Relaxed structures: VGa2Al8

Films of VGa2Al8 with (001) faces were cut to different thicknesses. Each has the bulk's composition, and bare surfaces. Indices refer to the conventional cell of the ordered crystal (P-1). The in-plane lattice was held at the bulk's, and all atoms relaxed.

The (001) surface of VGa2Al8 (P-1), 6.9 Å film, relaxed in PBEsol:
11
Lattice="3.8294 0.0061 0 -0.0098 6.5406 0 0 0 18.9362" pbc="T T F"
Ga 3.776 4.792 6.473
Al 1.868 0.092 7.049
Al 3.78 2.183 7.614
Al 1.862 4.04 8.244
Al 3.774 6.194 8.89
V 1.866 1.563 9.468
Al 3.778 3.479 10.046
Al 1.86 5.627 10.692
Al 3.781 0.95 11.322
Al 1.864 3.034 11.887
Ga 3.776 4.882 12.463

The (001) surface of VGa2Al8 (P-1), 13.9 Å film, relaxed in PBEsol:
22
Lattice="3.8294 0.0061 0 -0.0098 6.5406 0 0 0 25.8642" pbc="T T F"
Ga 3.753 4.767 6.525
Al 1.845 0.067 7.068
Al 3.757 2.165 7.587
Al 1.839 4.013 8.279
Al 3.751 6.165 8.913
V 1.843 1.562 9.423
Al 3.755 3.419 10.06
Al 1.837 5.594 10.717
Al 3.758 0.925 11.313
Al 1.841 2.789 11.93
Ga 3.753 4.75 12.447
Ga 1.835 6.481 13.417
Al 3.756 1.901 13.934
Al 1.839 3.765 14.552
Al 3.751 5.637 15.147
Al 1.843 1.271 15.804
V 3.754 3.128 16.441
Al 1.837 5.065 16.951
Al 3.758 0.677 17.586
Al 1.841 2.525 18.277
Al 3.752 4.623 18.797
Ga 1.835 6.463 19.339

The (001) surface of VGa2Al8 (P-1), 20.8 Å film, relaxed in PBEsol:
33
Lattice="3.8294 0.0061 0 -0.0098 6.5406 0 0 0 32.7923" pbc="T T F"
Ga 3.731 4.745 6.522
Al 1.824 0.048 7.06
Al 3.735 2.148 7.584
Al 1.818 3.998 8.28
Al 3.729 6.148 8.907
V 1.821 1.542 9.421
Al 3.733 3.404 10.055
Al 1.815 5.571 10.703
Al 3.737 0.902 11.312
Al 1.819 2.769 11.926
Ga 3.731 4.729 12.436
Ga 1.813 6.437 13.418
Al 3.734 1.841 13.946
Al 1.816 3.721 14.537
Al 3.728 5.591 15.141
Al 1.82 1.214 15.829
V 3.732 3.127 16.396
Al 1.814 5.033 16.963
Al 3.735 0.662 17.651
Al 1.818 2.526 18.256
Al 3.729 4.412 18.846
Ga 1.811 6.351 19.374
Ga 3.732 1.524 20.357
Al 1.815 3.478 20.866
Al 3.726 5.351 21.48
Al 1.819 0.676 22.089
Al 3.73 2.85 22.738
V 1.813 4.705 23.371
Al 3.734 0.106 23.886
Al 1.816 2.249 24.513
Al 3.728 4.105 25.209
Al 1.81 6.199 25.732
Ga 3.732 1.508 26.27
